Relaxed structures: Mg3Zn4S3Se4

The amount of P in Mg3Zn4S3Se4 was varied, by putting it in place of one Se atom (site 4 of 4) in cells of 28 and 14 atoms. In each cell the atoms and the lattice relaxed.

P substituting for Se (site 4 of 4) in Mg3Zn4S3Se4 (Imm2), 12.5% P, relaxed in PBEsol (VASP):
28
Lattice="-3.9354 3.9375 0 -3.9357 -3.9377 0 -1.9679 -1.9689 20.0966" pbc="T T T"
Zn -3.936 0.1 0.065
Zn -3.935 3.837 0.065
Se -3.936 -1.969 1.472
P -3.935 1.969 1.47
Zn -6.001 -1.968 2.847
Zn -5.806 1.968 2.847
Se -5.903 0 4.305
Se -1.968 0 4.304
Zn -3.936 -3.931 5.749
Zn -3.936 -0.007 5.749
S -3.936 -1.969 7.03
S -3.935 1.969 7.023
Mg -5.907 -1.969 8.47
Mg -5.9 1.968 8.47
S -5.903 0 9.907
S -1.968 0 9.906
Mg -3.936 -3.937 11.356
Mg -3.935 -0.001 11.356
Se -7.871 -1.969 12.952
Se -3.936 -1.969 12.952
Zn -5.903 -1.965 14.387
Zn -5.903 1.965 14.387
Se -5.903 -3.938 15.808
Se -5.903 0 15.819
Mg -3.944 -3.938 17.419
Mg -3.928 0 17.419
S -7.871 -1.969 18.859
S -3.936 -1.969 18.86

P substituting for Se (site 4 of 4) in Mg3Zn4S3Se4 (Imm2), 25% P, relaxed in PBEsol (VASP):
14
Lattice="0 -3.9223 0 -3.9175 0 0 1.9588 -1.9612 -20.0615" pbc="T T T"
Zn -1.959 -1.961 -19.917
P -1.959 -3.922 -18.591
Zn 0 -3.922 -17.299
Se 0 -1.961 -15.821
Zn -1.959 -1.961 -14.367
S -1.959 -3.922 -13.081
Mg 0 -3.922 -11.625
S 0 -1.961 -10.182
Mg -1.959 -1.961 -8.721
Se -1.959 -3.922 -7.119
Zn 0 -3.922 -5.676
Se 0 -1.961 -4.245
Mg -1.959 -1.961 -2.629
S -1.959 -3.922 -1.186
